Relaxed structures: HgMg3S2Se2

Biaxial strain was applied to HgMg3S2Se2 in the (11-20) plane. Positive strain is tensile. Indices refer to the conventional cell of the ordered crystal (P3m1). The atoms and the rest of the lattice relaxed, so that the only stress is the imposed one.

HgMg3S2Se2 (P3m1), relaxed in TPSS (VASP):
{"group": "P3m1", "cell": {"a": 4.192, "c": 13.581}, "sites": [["Hg", "1a", 0, 0, 0.4924], ["Mg", "1a", 0, 0, 0.0094], ["Mg", "1b", "1/3", "2/3", 0.2434], ["Mg", "1c", "2/3", "1/3", 0.754], ["S", "1a", 0, 0, 0.1907], ["S", "1b", "1/3", "2/3", 0.4249], ["Se", "1a", 0, 0, 0.6907], ["Se", "1c", "2/3", "1/3", 0.9446]]}

HgMg3S2Se2 (P3m1), -1% biaxial strain in the (11-20) plane, relaxed in r2SCAN (VASP):
{"group": "Cm", "cell": {"a": 7.125, "b": 4.2, "c": 13.364, "beta": 90.0}, "sites": [["Hg", "2a", 0.0021, 0, 0.4921], ["Mg", "2a", 0.1639, 0.5, 0.7531], ["Mg", "2a", 0.3361, 0, 0.2435], ["Mg", "2a", 0.4974, 0.5, 0.0086], ["S", "2a", 0.0001, 0, 0.191], ["S", "2a", 0.3392, 0, 0.4259], ["Se", "2a", 0.0004, 0, 0.6911], ["Se", "2a", 0.1609, 0.5, 0.9446]]}

HgMg3S2Se2 (P3m1), -1% biaxial strain in the (11-20) plane, relaxed in PBEsol (VASP):
{"group": "Cm", "cell": {"a": 7.111, "b": 4.194, "c": 13.31, "beta": 90.0}, "sites": [["Hg", "2a", 0.0023, 0, 0.4909], ["Mg", "2a", 0.1643, 0.5, 0.7523], ["Mg", "2a", 0.336, 0, 0.244], ["Mg", "2a", 0.497, 0.5, 0.0091], ["S", "2a", 0.3395, 0, 0.4274], ["S", "2a", 0.4998, 0.5, 0.1922], ["Se", "2a", 0.0009, 0, 0.6895], ["Se", "2a", 0.1603, 0.5, 0.9446]]}

HgMg3S2Se2 (P3m1), -1% biaxial strain in the (11-20) plane, relaxed in TPSS (VASP):
{"group": "Cm", "cell": {"a": 7.189, "b": 4.238, "c": 13.445, "beta": 90.0}, "sites": [["Hg", "2a", 0.002, 0, 0.4917], ["Mg", "2a", 0.1644, 0.5, 0.7536], ["Mg", "2a", 0.3359, 0, 0.2427], ["Mg", "2a", 0.4972, 0.5, 0.0089], ["S", "2a", 0.3391, 0, 0.4253], ["S", "2a", 0.4999, 0.5, 0.1912], ["Se", "2a", 0.0008, 0, 0.6914], ["Se", "2a", 0.1607, 0.5, 0.9452]]}

HgMg3S2Se2 (P3m1), -1% biaxial strain in the (11-20) plane, relaxed in LDA (SIESTA):
{"group": "Cm", "cell": {"a": 7.104, "b": 4.191, "c": 13.25, "beta": 90.0}, "sites": [["Hg", "2a", 0.003, 0, 0.4898], ["Mg", "2a", 0.164, 0.5, 0.7517], ["Mg", "2a", 0.3356, 0, 0.2443], ["Mg", "2a", 0.497, 0.5, 0.0089], ["S", "2a", 0.3401, 0, 0.4282], ["S", "2a", 0.4994, 0.5, 0.1928], ["Se", "2a", 0.0007, 0, 0.6896], ["Se", "2a", 0.1602, 0.5, 0.9447]]}

HgMg3S2Se2 (P3m1), -2% biaxial strain in the (11-20) plane, relaxed in r2SCAN (VASP):
{"group": "Cm", "cell": {"a": 7.053, "b": 4.248, "c": 13.229, "beta": 90.0}, "sites": [["Hg", "2a", 0.0049, 0, 0.4914], ["Mg", "2a", 0.161, 0.5, 0.7527], ["Mg", "2a", 0.339, 0, 0.2427], ["Mg", "2a", 0.4939, 0.5, 0.0081], ["S", "2a", 0, 0, 0.1916], ["S", "2a", 0.3463, 0, 0.4263], ["Se", "2a", 0.0009, 0, 0.6919], ["Se", "2a", 0.1539, 0.5, 0.9453]]}

HgMg3S2Se2 (P3m1), -2% biaxial strain in the (11-20) plane, relaxed in PBEsol (VASP):
{"group": "Cm", "cell": {"a": 7.039, "b": 4.244, "c": 13.176, "beta": 90.0}, "sites": [["Hg", "2a", 0.0064, 0, 0.4901], ["Mg", "2a", 0.1609, 0.5, 0.7519], ["Mg", "2a", 0.3389, 0, 0.2432], ["Mg", "2a", 0.4929, 0.5, 0.0085], ["S", "2a", 0.3474, 0, 0.4278], ["S", "2a", 0.4997, 0.5, 0.1928], ["Se", "2a", 0.0011, 0, 0.6904], ["Se", "2a", 0.1526, 0.5, 0.9453]]}

HgMg3S2Se2 (P3m1), -2% biaxial strain in the (11-20) plane, relaxed in TPSS (VASP):
{"group": "Cm", "cell": {"a": 7.116, "b": 4.287, "c": 13.309, "beta": 90.0}, "sites": [["Hg", "2a", 0.0054, 0, 0.4909], ["Mg", "2a", 0.1611, 0.5, 0.7531], ["Mg", "2a", 0.3389, 0, 0.2419], ["Mg", "2a", 0.4936, 0.5, 0.0083], ["S", "2a", 0.3464, 0, 0.4257], ["S", "2a", 0.5, 0.5, 0.1918], ["Se", "2a", 0.001, 0, 0.6923], ["Se", "2a", 0.1536, 0.5, 0.9459]]}

HgMg3S2Se2 (P3m1), -2% biaxial strain in the (11-20) plane, relaxed in LDA (SIESTA):
{"group": "Cm", "cell": {"a": 7.033, "b": 4.243, "c": 13.116, "beta": 90.0}, "sites": [["Hg", "2a", 0.0073, 0, 0.489], ["Mg", "2a", 0.1609, 0.5, 0.7512], ["Mg", "2a", 0.3383, 0, 0.2434], ["Mg", "2a", 0.4927, 0.5, 0.0083], ["S", "2a", 0.3484, 0, 0.4286], ["S", "2a", 0.4989, 0.5, 0.1935], ["Se", "2a", 0.0012, 0, 0.6905], ["Se", "2a", 0.1523, 0.5, 0.9455]]}

HgMg3S2Se2 (P3m1), -3% biaxial strain in the (11-20) plane, relaxed in r2SCAN (VASP):
{"group": "Cm", "cell": {"a": 6.981, "b": 4.3, "c": 13.094, "beta": 90.0}, "sites": [["Hg", "2a", 0.0092, 0, 0.4906], ["Mg", "2a", 0.1572, 0.5, 0.7522], ["Mg", "2a", 0.3424, 0, 0.2418], ["Mg", "2a", 0.4896, 0.5, 0.0075], ["S", "2a", 0.0001, 0, 0.1922], ["S", "2a", 0.3547, 0, 0.4268], ["Se", "2a", 0.001, 0, 0.6928], ["Se", "2a", 0.1457, 0.5, 0.9461]]}

HgMg3S2Se2 (P3m1), -3% biaxial strain in the (11-20) plane, relaxed in PBEsol (VASP):
{"group": "Cm", "cell": {"a": 6.968, "b": 4.297, "c": 13.041, "beta": 90.0}, "sites": [["Hg", "2a", 0.012, 0, 0.4893], ["Mg", "2a", 0.1567, 0.5, 0.7514], ["Mg", "2a", 0.3426, 0, 0.2423], ["Mg", "2a", 0.4878, 0.5, 0.0079], ["S", "2a", 0.3569, 0, 0.4282], ["S", "2a", 0.4998, 0.5, 0.1934], ["Se", "2a", 0.0009, 0, 0.6913], ["Se", "2a", 0.1434, 0.5, 0.9462]]}

HgMg3S2Se2 (P3m1), -3% biaxial strain in the (11-20) plane, relaxed in TPSS (VASP):
{"group": "Cm", "cell": {"a": 7.043, "b": 4.338, "c": 13.173, "beta": 90.0}, "sites": [["Hg", "2a", 0.0096, 0, 0.4902], ["Mg", "2a", 0.1573, 0.5, 0.7526], ["Mg", "2a", 0.3425, 0, 0.2411], ["Mg", "2a", 0.4892, 0.5, 0.0076], ["S", "2a", 0.0003, 0, 0.1924], ["S", "2a", 0.3548, 0, 0.4261], ["Se", "2a", 0.0011, 0, 0.6932], ["Se", "2a", 0.1452, 0.5, 0.9467]]}

HgMg3S2Se2 (P3m1), -3% biaxial strain in the (11-20) plane, relaxed in LDA (SIESTA):
{"group": "Cm", "cell": {"a": 6.961, "b": 4.297, "c": 12.982, "beta": 90.0}, "sites": [["Hg", "2a", 0.0132, 0, 0.4881], ["Mg", "2a", 0.1564, 0.5, 0.7507], ["Mg", "2a", 0.3421, 0, 0.2424], ["Mg", "2a", 0.4872, 0.5, 0.0077], ["S", "2a", 0.3583, 0, 0.429], ["S", "2a", 0.4991, 0.5, 0.1942], ["Se", "2a", 0.0008, 0, 0.6915], ["Se", "2a", 0.1427, 0.5, 0.9463]]}

HgMg3S2Se2 (P3m1), -3% biaxial strain in the (11-20) plane, other dimensions held, relaxed in r2SCAN (VASP):
{"group": "Cm", "cell": {"a": 6.981, "b": 4.155, "c": 13.094, "beta": 90.0}, "sites": [["Hg", "2a", 0.0032, 0, 0.492], ["Mg", "2a", 0.1633, 0.5, 0.7532], ["Mg", "2a", 0.3375, 0, 0.2421], ["Mg", "2a", 0.4951, 0.5, 0.0084], ["S", "2a", 0.3428, 0, 0.4254], ["S", "2a", 0.4998, 0.5, 0.1916], ["Se", "2a", 0.0016, 0, 0.6919], ["Se", "2a", 0.1568, 0.5, 0.9452]]}

HgMg3S2Se2 (P3m1), -3% biaxial strain in the (11-20) plane, other dimensions held, relaxed in PBEsol (VASP):
{"group": "Cm", "cell": {"a": 6.968, "b": 4.147, "c": 13.041, "beta": 90.0}, "sites": [["Hg", "2a", 0.0039, 0, 0.4907], ["Mg", "2a", 0.1638, 0.5, 0.7525], ["Mg", "2a", 0.3373, 0, 0.2426], ["Mg", "2a", 0.4943, 0.5, 0.0089], ["S", "2a", 0.3432, 0, 0.4268], ["S", "2a", 0.4995, 0.5, 0.1928], ["Se", "2a", 0.0021, 0, 0.6904], ["Se", "2a", 0.1559, 0.5, 0.9452]]}

HgMg3S2Se2 (P3m1), -3% biaxial strain in the (11-20) plane, other dimensions held, relaxed in TPSS (VASP):
{"group": "Cm", "cell": {"a": 7.043, "b": 4.192, "c": 13.173, "beta": 90.0}, "sites": [["Hg", "2a", 0.0036, 0, 0.4916], ["Mg", "2a", 0.1634, 0.5, 0.7535], ["Mg", "2a", 0.3375, 0, 0.2414], ["Mg", "2a", 0.4948, 0.5, 0.0086], ["S", "2a", 0.343, 0, 0.4249], ["S", "2a", 0.4998, 0.5, 0.1919], ["Se", "2a", 0.0016, 0, 0.6922], ["Se", "2a", 0.1564, 0.5, 0.9458]]}

HgMg3S2Se2 (P3m1), -3% biaxial strain in the (11-20) plane, other dimensions held, relaxed in LDA (SIESTA):
{"group": "Cm", "cell": {"a": 6.961, "b": 4.143, "c": 12.982, "beta": 90.0}, "sites": [["Hg", "2a", 0.0051, 0, 0.4896], ["Mg", "2a", 0.1637, 0.5, 0.752], ["Mg", "2a", 0.3368, 0, 0.2426], ["Mg", "2a", 0.4938, 0.5, 0.0088], ["S", "2a", 0.3442, 0, 0.4274], ["S", "2a", 0.4989, 0.5, 0.1935], ["Se", "2a", 0.0021, 0, 0.6908], ["Se", "2a", 0.1554, 0.5, 0.9454]]}
